Crystal record: VAl2Fe (Cccm)

VAl2Fe was modelled from VAl3 (I4/mmm) by replacing 33.3% of the Al by Fe in an ordered pattern, then rearranging the Fe and Al atoms into a pattern of space group Cccm.

Method
Structure relaxed by PBEsol in the program VASP. Also run on that structure: r2SCAN (VASP). Relaxed separately: the machine-learned potential SevenNet-0.

Computing times, on virtual CPUs of a shared Intel Xeon server
Method | k-points | One run
PBEsol (VASP) | 9×9×7 | not given
r2SCAN (VASP) | 9×9×7 | not given
TASK (VASP) | 9×9×7 | not given
RPA@PBEsol (VASP) | n/a | not given
SevenNet-0 | n/a | under 1 s on 1 CPU
PBEsol+DMFT (w2dynamics) | 8×8×6 | 11 min on 8 CPUs
One run is the wall time to compute the 8-atom cell from scratch, at fixed geometry with those k-points, plus any analysis of its bands, orbitals and charges, which differs between methods. The RPA's time for a cell covers about twenty starts of its program, on the primitive cell and several k-meshes, which count as one run. DMFT's k-points and times are for primitive cells, which can have fewer atoms, and one run covers its bands and all the iterations of its loop.

The density of states is a broadened average over interpolated bands, and can be 20% or more from the value at the Fermi level itself. Bulk VAl2Fe (Cccm order) was computed with parallel spins. At its relaxed geometry under PBEsol, one antiparallel start ends about 80 meV per magnetic atom higher, and no other order was tried.

Structure
The crystal is orthorhombic (Cccm). Its primitive cell in fractional coordinates:
a, b, c = 4.662, 4.662, 5.215 Å; α, β, γ = 90°, 90°, 112.16°
Al 0.5 0.5 0
Al 0 0 0.5
Al 0.5 0 0.25
Al 0.5 0 0.75
Fe 0 0.5 0.75
Fe 0 0.5 0.25
V 0 0 0
V 0.5 0.5 0.5

Stability
At 0 K, SevenNet-0 finds it unstable, with imaginary vibration at the zone centre (down to 107i cm⁻¹). In PBEsol another ordering, of space group I-4m2, lies 57 meV/atom lower. The RPA's numerical error is about 5 meV per atom in a crystal with a clear gap and 15 in one without (40 in a magnetic metal), or at times three times that, so it doesn't resolve smaller differences. Its formation energies count from magnetic elements whose own energies can be 0.1 to 0.2 eV per atom off. In RPA@PBEsol (VASP), at the PBEsol geometry and so with some strain energy, this crystal's formation energy from the elements is −0.110 eV/atom, and another ordering, of space group I-4m2, lies 30 meV/atom lower.

Properties
Property | Method and value
Formation energy (eV/atom) | PBEsol gives −0.129, SevenNet-0 gives −0.226
Spin moment per atom (μB) | PBEsol gives 0.41, r2SCAN gives 0.64
Volume per atom (Å³) | PBEsol gives 13.12, SevenNet-0 gives 13.37
Bulk modulus (GPa) | SevenNet-0 gives 151
Density of states within 0.4 eV of E_F (states/eV per atom) | PBEsol gives 0.89, r2SCAN gives 0.58

It has no band gap in PBEsol, and the states at the Fermi level are mainly Fe d and V d. Dynamical mean-field theory (PBEsol+DMFT in w2dynamics; U = 6.6 eV and J = 0.82 eV on Fe d; U = 4.9 eV and J = 0.64 eV on V d) describes the paramagnet at 600 K. Such results depend on U and J. The paramagnet is a metal whose quasiparticles are damped, so its mass enhancement is rough. It has a mass enhancement of 2.1 and unscreened d moments of up to 1.1 μB.